Relaxed structures: Sb2SeTe2

In Sb2SeTe2, one Sb atom in 14 was replaced by Ge, Pb or Bi. All runs used one cell of 35 atoms, in which the atoms and the lattice relaxed.

Ge substituting for Sb in Sb2SeTe2 (R-3m), 1 in 14, relaxed in r2SCAN+D3(BJ):
{"group": "R3", "cell": {"a": 11.03, "c": 30.603}, "sites": [["Ge", "3a", 0, 0, 0.7461], ["Sb", "3a", 0, 0, 0.536], ["Sb", "9b", 0.0442, 0.2375, 0.201], ["Sb", "9b", 0.05, 0.2403, 0.4176], ["Sb", "9b", 0.1422, 0.7128, 0.5346], ["Sb", "9b", 0.1427, 0.7176, 0.7506], ["Se", "3a", 0, 0, 0.1432], ["Se", "9b", 0.0497, 0.2394, 0.8105], ["Se", "9b", 0.1437, 0.7143, 0.1426], ["Te", "3a", 0, 0, 0.3615], ["Te", "3a", 0, 0, 0.9247], ["Te", "9b", 0.0483, 0.2386, 0.592], ["Te", "9b", 0.0484, 0.2389, 0.0275], ["Te", "9b", 0.1428, 0.7152, 0.925], ["Te", "9b", 0.1472, 0.7129, 0.3614]]}

Ge substituting for Sb in Sb2SeTe2 (R-3m), 1 in 14, relaxed in rVV10:
{"group": "R3", "cell": {"a": 11.284, "c": 30.519}, "sites": [["Ge", "3a", 0, 0, 0.252], ["Sb", "3a", 0, 0, 0.463], ["Sb", "9b", 0.0466, 0.8089, 0.1306], ["Sb", "9b", 0.0507, 0.8087, 0.9177], ["Sb", "9b", 0.1406, 0.4296, 0.4643], ["Sb", "9b", 0.1431, 0.4259, 0.251], ["Se", "3a", 0, 0, 0.8566], ["Se", "9b", 0.0472, 0.8094, 0.5239], ["Se", "9b", 0.1445, 0.4292, 0.8568], ["Te", "3a", 0, 0, 0.0726], ["Te", "3a", 0, 0, 0.6415], ["Te", "9b", 0.046, 0.8155, 0.3072], ["Te", "9b", 0.0473, 0.8092, 0.7392], ["Te", "9b", 0.1427, 0.4279, 0.6419], ["Te", "9b", 0.1429, 0.4282, 0.0723]]}

Ge substituting for Sb in Sb2SeTe2 (R-3m), 1 in 14, relaxed in r2SCAN+rVV10:
{"group": "R3", "cell": {"a": 11.035, "c": 30.604}, "sites": [["Ge", "3a", 0, 0, 0.7486], ["Sb", "3a", 0, 0, 0.5361], ["Sb", "9b", 0.0447, 0.2375, 0.2009], ["Sb", "9b", 0.0503, 0.2407, 0.4174], ["Sb", "9b", 0.1425, 0.7178, 0.7504], ["Sb", "9b", 0.1426, 0.7132, 0.5345], ["Se", "3a", 0, 0, 0.1434], ["Se", "9b", 0.0493, 0.2368, 0.8099], ["Se", "9b", 0.1435, 0.7142, 0.1426], ["Te", "3a", 0, 0, 0.3614], ["Te", "3a", 0, 0, 0.9249], ["Te", "9b", 0.0481, 0.2388, 0.5921], ["Te", "9b", 0.0487, 0.2393, 0.0273], ["Te", "9b", 0.1424, 0.7144, 0.9248], ["Te", "9b", 0.1494, 0.7124, 0.3619]]}

Pb substituting for Sb in Sb2SeTe2 (R-3m), 1 in 14, relaxed in r2SCAN+D3(BJ):
{"group": "R3", "cell": {"a": 11.093, "c": 30.617}, "sites": [["Pb", "3a", 0, 0, 0.1787], ["Sb", "3a", 0, 0, 0.9641], ["Sb", "9b", 0.0462, 0.2365, 0.6302], ["Sb", "9b", 0.0504, 0.2385, 0.8459], ["Sb", "9b", 0.1393, 0.7111, 0.1785], ["Sb", "9b", 0.1428, 0.7142, 0.9634], ["Se", "3a", 0, 0, 0.5723], ["Se", "9b", 0.0495, 0.2428, 0.2399], ["Se", "9b", 0.1437, 0.7134, 0.5715], ["Te", "3a", 0, 0, 0.3529], ["Te", "3a", 0, 0, 0.7903], ["Te", "9b", 0.0439, 0.2371, 0.4564], ["Te", "9b", 0.0476, 0.2377, 0.0204], ["Te", "9b", 0.1316, 0.7171, 0.7874], ["Te", "9b", 0.1445, 0.717, 0.3536]]}

Pb substituting for Sb in Sb2SeTe2 (R-3m), 1 in 14, relaxed in rVV10:
{"group": "R3", "cell": {"a": 11.363, "c": 30.442}, "sites": [["Pb", "3a", 0, 0, 0.1778], ["Sb", "3a", 0, 0, 0.9656], ["Sb", "9b", 0.0464, 0.2368, 0.6317], ["Sb", "9b", 0.0501, 0.2384, 0.8444], ["Sb", "9b", 0.1394, 0.7106, 0.177], ["Sb", "9b", 0.1427, 0.714, 0.9649], ["Se", "3a", 0, 0, 0.5724], ["Se", "9b", 0.0492, 0.2429, 0.2398], ["Se", "9b", 0.1426, 0.7127, 0.5715], ["Te", "3a", 0, 0, 0.3556], ["Te", "3a", 0, 0, 0.7871], ["Te", "9b", 0.044, 0.237, 0.4536], ["Te", "9b", 0.0479, 0.2379, 0.023], ["Te", "9b", 0.1332, 0.7171, 0.7851], ["Te", "9b", 0.145, 0.7171, 0.3563]]}

Pb substituting for Sb in Sb2SeTe2 (R-3m), 1 in 14, relaxed in r2SCAN+rVV10:
{"group": "R3", "cell": {"a": 11.097, "c": 30.687}, "sites": [["Pb", "3a", 0, 0, 0.8213], ["Sb", "3a", 0, 0, 0.0359], ["Sb", "9b", 0.0452, 0.8063, 0.4882], ["Sb", "9b", 0.0479, 0.8098, 0.7032], ["Sb", "9b", 0.1431, 0.4302, 0.0365], ["Sb", "9b", 0.1454, 0.4282, 0.8207], ["Se", "3a", 0, 0, 0.4278], ["Se", "9b", 0.047, 0.811, 0.0952], ["Se", "9b", 0.1402, 0.4239, 0.4267], ["Te", "3a", 0, 0, 0.2096], ["Te", "3a", 0, 0, 0.6471], ["Te", "9b", 0.0503, 0.7985, 0.8793], ["Te", "9b", 0.0503, 0.8109, 0.3131], ["Te", "9b", 0.1401, 0.4292, 0.2102], ["Te", "9b", 0.1431, 0.4291, 0.6463]]}

Bi substituting for Sb in Sb2SeTe2 (R-3m), 1 in 14, relaxed in r2SCAN+D3(BJ):
{"group": "R3", "cell": {"a": 11.134, "c": 30.569}, "sites": [["Bi", "3a", 0, 0, 0.1797], ["Sb", "3a", 0, 0, 0.9633], ["Sb", "9b", 0.0483, 0.2376, 0.8463], ["Sb", "9b", 0.0492, 0.2376, 0.6302], ["Sb", "9b", 0.1415, 0.7117, 0.1794], ["Sb", "9b", 0.1436, 0.715, 0.9631], ["Se", "3a", 0, 0, 0.5718], ["Se", "9b", 0.0479, 0.2384, 0.2385], ["Se", "9b", 0.1427, 0.7134, 0.5715], ["Te", "3a", 0, 0, 0.3529], ["Te", "3a", 0, 0, 0.7903], ["Te", "9b", 0.0459, 0.2375, 0.4567], ["Te", "9b", 0.0471, 0.2378, 0.0197], ["Te", "9b", 0.1364, 0.7158, 0.7889], ["Te", "9b", 0.144, 0.7153, 0.3529]]}

Bi substituting for Sb in Sb2SeTe2 (R-3m), 1 in 14, relaxed in rVV10:
{"group": "R3", "cell": {"a": 11.405, "c": 30.266}, "sites": [["Bi", "3a", 0, 0, 0.1782], ["Sb", "3a", 0, 0, 0.9651], ["Sb", "9b", 0.048, 0.2376, 0.8444], ["Sb", "9b", 0.0491, 0.2379, 0.632], ["Sb", "9b", 0.1418, 0.7122, 0.1776], ["Sb", "9b", 0.1433, 0.7147, 0.965], ["Se", "3a", 0, 0, 0.5717], ["Se", "9b", 0.0479, 0.239, 0.2385], ["Se", "9b", 0.1426, 0.7134, 0.5715], ["Te", "3a", 0, 0, 0.356], ["Te", "3a", 0, 0, 0.787], ["Te", "9b", 0.0462, 0.2376, 0.4535], ["Te", "9b", 0.0474, 0.2377, 0.0228], ["Te", "9b", 0.1376, 0.7156, 0.7859], ["Te", "9b", 0.144, 0.7157, 0.356]]}

Bi substituting for Sb in Sb2SeTe2 (R-3m), 1 in 14, relaxed in r2SCAN+rVV10:
{"group": "R3", "cell": {"a": 11.143, "c": 30.595}, "sites": [["Bi", "3a", 0, 0, 0.8203], ["Sb", "3a", 0, 0, 0.0367], ["Sb", "9b", 0.045, 0.8081, 0.4872], ["Sb", "9b", 0.0483, 0.8103, 0.7035], ["Sb", "9b", 0.1441, 0.4291, 0.8203], ["Sb", "9b", 0.1449, 0.4291, 0.0365], ["Se", "3a", 0, 0, 0.4282], ["Se", "9b", 0.0467, 0.8093, 0.0952], ["Se", "9b", 0.1429, 0.4284, 0.4281], ["Te", "3a", 0, 0, 0.2098], ["Te", "3a", 0, 0, 0.6471], ["Te", "9b", 0.0487, 0.8107, 0.3138], ["Te", "9b", 0.0491, 0.8032, 0.8778], ["Te", "9b", 0.1418, 0.4292, 0.21], ["Te", "9b", 0.1426, 0.4289, 0.647]]}
